Relaxed structures: NiSi2

Films of NiSi2 were cut with (110), (111) or (311) faces. Each has the bulk's composition, and bare surfaces. The in-plane lattice was held at the bulk's, and all atoms relaxed.

The (311) surface of NiSi2 (Fm-3m), 8.1 Å film, relaxed in PBEsol (VASP):
15
Lattice="3.8109 0 0 -1.9054 6.3197 0 0 0 20.3124" pbc="T T F"
Si 0 5.663 6.586
Ni 0 3.35 7.027
Si 0 0.997 7.196
Si 1.905 2.801 8.086
Ni 1.905 0.518 8.623
Si 0 4.555 8.932
Si 1.905 6.306 9.771
Ni 1.905 4.022 10.156
Si 1.905 1.737 10.541
Si 0 3.488 11.38
Ni 0 1.206 11.689
Si 1.905 5.242 12.226
Si 1.905 0.726 13.116
Ni 0 4.693 13.285
Si 0 2.381 13.726
